Crystal record: AuInTeSe (P4mm)

This crystal was modelled from AuInSSe (Pm; itself made from SnS by substitution) by replacing S by Te.

VASP relaxed the cell in PBEsol, with PBE PAW potentials (Se, In_d, Te, Au), a 520 eV cutoff, Gaussian smearing of 0.1 eV. A copy was also relaxed with the machine-learned potential SevenNet-0.

Computing times, on virtual CPUs of a shared Intel Xeon server
Method | k-points | One run
PBEsol (VASP) | 9×9×3 | 2 min on 1 CPU
r2SCAN (VASP) | 9×9×3 | 6.5 min on 1 CPU
SevenNet-0 | n/a | under 1 s on 1 CPU
One run is the wall time to compute the 8-atom cell from scratch, at fixed geometry with those k-points, plus any analysis of its bands, orbitals and charges, which differs between methods.

A machine-learned potential finds that this structure, once disturbed, distorts and gains at least 60 meV per atom. The density of states is a broadened average over interpolated bands, and can be 20% or more from the value at the Fermi level itself.

Formation energy (eV/atom): PBEsol gives −0.155, SevenNet-0 gives −0.178
Volume per atom (Å³): PBEsol gives 23.83, SevenNet-0 gives 26.05
Density of states at E_F (states/eV per atom): PBEsol gives 0.42

It has no band gap in PBEsol, and the states at the Fermi level are mainly Au d, Se p and Te p.

At 0 K, SevenNet-0 finds it unstable, with imaginary vibration at the zone centre (down to 74i cm⁻¹).

The crystal is tetragonal (P4mm). Its primitive cell in fractional coordinates:
a, b, c = 4.086, 4.086, 11.415 Å; α, β, γ = 90°, 90°, 90°
Te 0.25 0.5 0.3604
Te 0.75 0 0.6243
Se 0.75 0 0.125
Se 0.25 0.5 0.8821
In 0.25 0.5 0.6304
In 0.75 0 0.8895
Au 0.75 0 0.3697
Au 0.25 0.5 0.1184